Relaxed structures: HgZnTe2

In HgZnTe2, every Zn atom was replaced by Be, Mg or Cd. Each began in the structure of HgZnTe2, and the atoms and the lattice relaxed within its symmetry.

HgMgTe2 (P63mc), relaxed in PBE (VASP):
{"group": "P6_3mc", "cell": {"a": 4.669, "c": 15.102}, "sites": [["Hg", "2b", "1/3", "2/3", 0.2505], ["Mg", "2a", 0, 0, 0.4976], ["Te", "2a", 0, 0, 0.185], ["Te", "2b", "1/3", "2/3", 0.4418]]}

HgCdTe2 (P63mc), held on the lattice of HgZnTe2, relaxed in PBE (VASP):
{"group": "P6_3mc", "cell": {"a": 4.533, "c": 14.884}, "sites": [["Cd", "2a", 0, 0, 0.5], ["Hg", "2b", "1/3", "2/3", 0.2505], ["Te", "2a", 0, 0, 0.1864], ["Te", "2b", "1/3", "2/3", 0.4382]]}
